Relaxed structures: CsLuS2O8

Biaxial strain was applied to CsLuS2O8 in the (100) plane. Positive strain is tensile. Indices refer to the conventional cell of the ordered crystal (C2/m). On the hexagonal axes of the simpler crystal in which O and S aren't told apart, (100) is of the type {10-10}. The atoms and the rest of the lattice relaxed, so that the only stress is the imposed one.

CsLuS2O8 (C2/m), +0.5% biaxial strain in the (100) plane, relaxed in PBE (VASP):
{"group": "C2/m", "cell": {"a": 9.369, "b": 5.444, "c": 8.852, "beta": 90.62}, "sites": [["Cs", "2d", 0, 0.5, 0.5], ["Lu", "2b", 0, 0.5, 0], ["O", "4i", 0.1619, 0, 0.3712], ["O", "4i", 0.1761, 0.5, 0.8406], ["O", "8j", 0.1005, 0.2226, 0.1416], ["S", "4i", 0.1711, 0, 0.2068]]}

CsLuS2O8 (C2/m), +1% biaxial strain in the (100) plane, relaxed in PBE (VASP):
{"group": "C2/m", "cell": {"a": 9.344, "b": 5.471, "c": 8.896, "beta": 90.74}, "sites": [["Cs", "2d", 0, 0.5, 0.5], ["Lu", "2b", 0, 0.5, 0], ["O", "4i", 0.1614, 0, 0.3692], ["O", "4i", 0.1762, 0.5, 0.8414], ["O", "8j", 0.1, 0.2218, 0.1407], ["S", "4i", 0.1706, 0, 0.2055]]}

CsLuS2O8 (C2/m), +1.5% biaxial strain in the (100) plane, relaxed in PBE (VASP):
{"group": "C2/m", "cell": {"a": 9.32, "b": 5.498, "c": 8.94, "beta": 90.87}, "sites": [["Cs", "2d", 0, 0.5, 0.5], ["Lu", "2b", 0, 0.5, 0], ["O", "4i", 0.161, 0, 0.3672], ["O", "4i", 0.1761, 0.5, 0.842], ["O", "8j", 0.0996, 0.2209, 0.1396], ["S", "4i", 0.1702, 0, 0.2043]]}

CsLuS2O8 (C2/m), +1.5% biaxial strain in the (100) plane, other dimensions held, relaxed in PBE (VASP):
{"group": "C2/m", "cell": {"a": 9.394, "b": 5.498, "c": 8.94, "beta": 90.54}, "sites": [["Cs", "2d", 0, 0.5, 0.5], ["Lu", "2b", 0, 0.5, 0], ["O", "4i", 0.1618, 0, 0.3665], ["O", "4i", 0.1786, 0.5, 0.8454], ["O", "8j", 0.0985, 0.2209, 0.14], ["S", "4i", 0.1694, 0, 0.2033]]}
